Relaxed structures: Ba2SrTi3O9

In Ba2SrTi3O9, every Ti atom was replaced by Zr, Nb, Sn or Hf. Each began in the structure of Ba2SrTi3O9, and the atoms and the lattice relaxed within its symmetry.

Ba2SrSn3O9 (P-3m1), held on the lattice of Ba2SrTi3O9, relaxed in PBE (VASP):
{"group": "P-3m1", "cell": {"a": 5.664, "c": 6.929}, "sites": [["Ba", "2d", "1/3", "2/3", 0.6682], ["O", "3e", 0, 0.5, 0], ["O", "6i", 0.1643, 0.3285, 0.3281], ["Sn", "1b", 0, 0, 0.5], ["Sn", "2d", "1/3", "2/3", 0.1659], ["Sr", "1a", 0, 0, 0]]}
